Crystal record: Sn2Ge3SiN8 (R3m)

The starting structure is that of Ge3N4 (Fd-3m), with 1/6 of the Ge replaced by Si and 1/3 of the Ge replaced by Sn in one ordered arrangement.

How was it computed?
The DFT code relaxed the cell in PBE, with the DFT code's soft PAW datasets, plane waves to 420 eV, Gaussian smearing of 0.02 eV. That geometry also served for the hybrid HSE06. A copy was also relaxed with the machine-learned potential SevenNet-l3i5+D3(BJ).

Computing times, on virtual CPUs of a shared Intel Xeon (Granite Rapids) server
Method | k-points | One run
PBE | 5×5×5 | 57 s on 1 CPU
r2SCAN | 5×5×5 | 49 s on 1 CPU
HSE06 | 3×3×3 | 76 s on 1 CPU
SevenNet-l3i5+D3(BJ) | n/a | 1 s on 1 CPU
One run is the wall time to compute the 14-atom cell from scratch, at fixed geometry with those k-points, plus any analysis of its bands, orbitals and charges, which differs between methods.

What does the calculation predict?
Band gap (eV): PBE gives 1.27, HSE06 gives 2.47
Formation energy (eV/atom): PBE gives 0.114, SevenNet-l3i5+D3(BJ) gives −0.133
Volume per atom (Å³): PBE gives 11.09, SevenNet-l3i5+D3(BJ) gives 10.96
Bulk modulus (GPa): PBE gives 197, SevenNet-l3i5+D3(BJ) gives 221

In PBE the gap is direct; the valence edge is mainly N p; the conduction edge is mainly N s and Ge s.

What is known of its stability?
At 0 K, PBE finds no imaginary vibration at the zone centre. In PBE it is unstable against its elements.

Where are the atoms?
{"space_group": "R3m (No. 160, hexagonal axes)", "abc_angstrom": [6.01, 6.01, 14.894], "angles": [90, 90, 120], "sites": [["N", "3a", 0, 0, 0.1215], ["N", "9b", 0.5147, 0.0293, 0.1152], ["N", "9b", 0.3322, 0.1661, 0.2961], ["N", "3a", 0, 0, 0.6381], ["Si", "3a", 0, 0, 0.2538], ["Ge", "9b", 0.3373, 0.1687, 0.0425], ["Sn", "3a", 0, 0, 0.8765], ["Sn", "3a", 0, 0, 0.4988]]}